Crystal record: NaSr4Fe10As10 (I4/m)

The starting structure is Materials Project mp-1221018.

VASP relaxed the atoms and the lattice in PBE, with PBE PAW potentials (Na_pv, Fe_pv, As, Sr_sv), a 520 eV cutoff, Gaussian smearing of 0.1 eV and 4×4×4 k-points along the computed cell's own vectors. The spins are collinear and spin–orbit coupling is left out, so no moment has an orbital part. An atom's moment is the part within a sphere round it, so the atoms' moments needn't add up to the cell's. In a test, such moments on V to Ni lay typically 0.2 to 0.4 μB from measured ordered moments. In a test, a search of spin orders like the one below ended with antiparallel spins for three in four known antiferromagnets, and with parallel ones for seven in eight ferromagnets.

Computing times, on virtual CPUs of a shared server
Method | k-points | Work | Runs | Total CPU time
PBE (VASP) | 4×4×4 | 1 cell of 25 atoms, relaxed | 5 | 12 h
A total includes any relaxation, mostly from another method's geometry, and further runs for band edges, spin states, other properties or references, whose cells and meshes can differ.

The PBE formation energy is against the pure elements, each relaxed by the same method, and has no fitted corrections. In a test on known compounds, such values lay typically 0.05 eV per atom from measured enthalpies, and over 0.18 in one case of ten. It doesn't show whether the crystal is stable against other compounds.

The crystal is tetragonal, I4/m (No. 87), with a = 8.831 Å, c = 11.665 Å. These and the sites are of the conventional cell, and the computed one has 25 atoms.

Element | Site | Position | Spin moment in PBE (μB)
Na | 2a | 0, 0, 0 | 0.00
Fe | 16i | 0.0999, 0.2000, 0.2506 | 0.25
Fe | 4d | 0, 1/2, 1/4 | −0.90
As | 16i | 0.2989, 0.1001, 0.1462 | 0.00
As | 4e | 0, 0, 0.3537 | −0.01
Sr | 8h | 0.1980, 0.3955, 0 | 0.00

Net spin moment of the 25-atom cell: PBE gives 0.19 μB
Formation energy: PBE gives −0.479 eV/atom
Volume: PBE gives 18.19 Å³ per atom

In PBE the state given has antiparallel spins that don't cancel, and no gap or one of under 0.1 eV. Its spins started with sizes of 3 μB on Fe. The crystal was first relaxed from a start with parallel spins, and one other pattern of signs was then tried at that geometry. The first state is the one given. The other had antiparallel spins that cancel, and lay 1 meV per atom of Fe above it. So small a difference leaves the true order open. The relaxation kept the symmetry of the atoms and their starting spins. Any distortions of under 0.02 Å were then averaged out.